Relaxed structures: In6P5Sb

One point defect at a time was put into In6P5Sb: P vacancy (site 3 of 5); P vacancy (site 5 of 5); In vacancy (site 4 of 6). The perfect cell has 36 atoms. Its lattice was held, and the atoms relaxed.

A neutral P vacancy (site 3 of 5) in In6P5Sb (P3m1), 36-atom cell, relaxed in r2SCAN (VASP):
{"group": "P31m", "cell": {"a": 7.34, "c": 20.993}, "sites": [["In", "1a", 0, 0, 0.1506], ["In", "1a", 0, 0, 0.4932], ["In", "1a", 0, 0, 0.8308], ["In", "2b", "1/3", "2/3", 0.1584], ["In", "2b", "1/3", "2/3", 0.5039], ["In", "2b", "1/3", "2/3", 0.828], ["In", "3c", 0, 0.2994, 0.3563], ["In", "3c", 0, 0.3295, 0.6652], ["In", "3c", 0, 0.3369, 0.9929], ["P", "1a", 0, 0, 0.0298], ["P", "1a", 0, 0, 0.7079], ["P", "2b", "1/3", "2/3", 0.0352], ["P", "2b", "1/3", "2/3", 0.3822], ["P", "2b", "1/3", "2/3", 0.7047], ["P", "3c", 0, 0.3284, 0.5419], ["P", "3c", 0, 0.3353, 0.8695], ["Sb", "3c", 0, 0.3249, 0.217]]}

A neutral P vacancy (site 3 of 5) in In6P5Sb (P3m1), 36-atom cell, relaxed in PBEsol (VASP):
{"group": "P31m", "cell": {"a": 7.308, "c": 20.874}, "sites": [["In", "1a", 0, 0, 0.15], ["In", "1a", 0, 0, 0.4934], ["In", "1a", 0, 0, 0.8309], ["In", "2b", "1/3", "2/3", 0.1591], ["In", "2b", "1/3", "2/3", 0.5028], ["In", "2b", "1/3", "2/3", 0.8276], ["In", "3c", 0, 0.294, 0.358], ["In", "3c", 0, 0.3293, 0.6647], ["In", "3c", 0, 0.3376, 0.993], ["P", "1a", 0, 0, 0.0292], ["P", "1a", 0, 0, 0.7076], ["P", "2b", "1/3", "2/3", 0.0357], ["P", "2b", "1/3", "2/3", 0.3809], ["P", "2b", "1/3", "2/3", 0.704], ["P", "3c", 0, 0.3287, 0.5411], ["P", "3c", 0, 0.3357, 0.8693], ["Sb", "3c", 0, 0.3235, 0.2184]]}

A neutral P vacancy (site 5 of 5) in In6P5Sb (P3m1), 36-atom cell, relaxed in r2SCAN (VASP):
{"group": "P31m", "cell": {"a": 7.34, "c": 20.993}, "sites": [["In", "1a", 0, 0, 0.0914], ["In", "1a", 0, 0, 0.5093], ["In", "1a", 0, 0, 0.8336], ["In", "2b", "1/3", "2/3", 0.1605], ["In", "2b", "1/3", "2/3", 0.5038], ["In", "2b", "1/3", "2/3", 0.8382], ["In", "3c", 0, 0.3249, 0.3399], ["In", "3c", 0, 0.3287, 0.0025], ["In", "3c", 0, 0.3361, 0.6712], ["P", "1a", 0, 0, 0.3864], ["P", "1a", 0, 0, 0.7101], ["P", "2b", "1/3", "2/3", 0.0389], ["P", "2b", "1/3", "2/3", 0.3787], ["P", "2b", "1/3", "2/3", 0.7135], ["P", "3c", 0, 0.3289, 0.8781], ["P", "3c", 0, 0.3363, 0.5468], ["Sb", "3c", 0, 0.2801, 0.2018]]}

A neutral P vacancy (site 5 of 5) in In6P5Sb (P3m1), 36-atom cell, relaxed in PBEsol (VASP):
{"group": "P31m", "cell": {"a": 7.308, "c": 20.874}, "sites": [["In", "1a", 0, 0, 0.0879], ["In", "1a", 0, 0, 0.5099], ["In", "1a", 0, 0, 0.8334], ["In", "2b", "1/3", "2/3", 0.1622], ["In", "2b", "1/3", "2/3", 0.5034], ["In", "2b", "1/3", "2/3", 0.8382], ["In", "3c", 0, 0.3244, 0.3401], ["In", "3c", 0, 0.3306, 0.0022], ["In", "3c", 0, 0.3364, 0.6711], ["P", "1a", 0, 0, 0.3867], ["P", "1a", 0, 0, 0.7098], ["P", "2b", "1/3", "2/3", 0.0399], ["P", "2b", "1/3", "2/3", 0.3782], ["P", "2b", "1/3", "2/3", 0.7135], ["P", "3c", 0, 0.3291, 0.878], ["P", "3c", 0, 0.3368, 0.5467], ["Sb", "3c", 0, 0.2719, 0.2019]]}

A neutral In vacancy (site 4 of 6) in In6P5Sb (P3m1), 36-atom cell, spin-polarized, relaxed in r2SCAN (VASP):
{"group": "P31m", "cell": {"a": 7.34, "c": 20.993}, "sites": [["In", "1a", 0, 0, 0.3479], ["In", "1a", 0, 0, 0.9904], ["In", "2b", "1/3", "2/3", 0.3488], ["In", "2b", "1/3", "2/3", 0.6723], ["In", "2b", "1/3", "2/3", 0.9895], ["In", "3c", 0, 0.6648, 0.5114], ["In", "3c", 0, 0.666, 0.1517], ["In", "3c", 0, 0.6684, 0.8261], ["P", "1a", 0, 0, 0.5464], ["P", "1a", 0, 0, 0.8691], ["P", "2b", "1/3", "2/3", 0.5486], ["P", "2b", "1/3", "2/3", 0.8678], ["P", "3c", 0, 0.6661, 0.0309], ["P", "3c", 0, 0.6675, 0.3869], ["P", "3c", 0, 0.6764, 0.7052], ["Sb", "1a", 0, 0, 0.2117], ["Sb", "2b", "1/3", "2/3", 0.2123]]}

A neutral In vacancy (site 4 of 6) in In6P5Sb (P3m1), 36-atom cell, spin-polarized, relaxed in PBEsol (VASP):
{"group": "P31m", "cell": {"a": 7.308, "c": 20.874}, "sites": [["In", "1a", 0, 0, 0.3477], ["In", "1a", 0, 0, 0.9895], ["In", "2b", "1/3", "2/3", 0.352], ["In", "2b", "1/3", "2/3", 0.67], ["In", "2b", "1/3", "2/3", 0.9877], ["In", "3c", 0, 0.6638, 0.1509], ["In", "3c", 0, 0.6689, 0.8238], ["In", "3c", 0, 0.6789, 0.5142], ["P", "1a", 0, 0, 0.5634], ["P", "1a", 0, 0, 0.8678], ["P", "2b", "1/3", "2/3", 0.5467], ["P", "2b", "1/3", "2/3", 0.8656], ["P", "3c", 0, 0.6654, 0.0298], ["P", "3c", 0, 0.67, 0.3886], ["P", "3c", 0, 0.681, 0.7025], ["Sb", "1a", 0, 0, 0.211], ["Sb", "2b", "1/3", "2/3", 0.214]]}
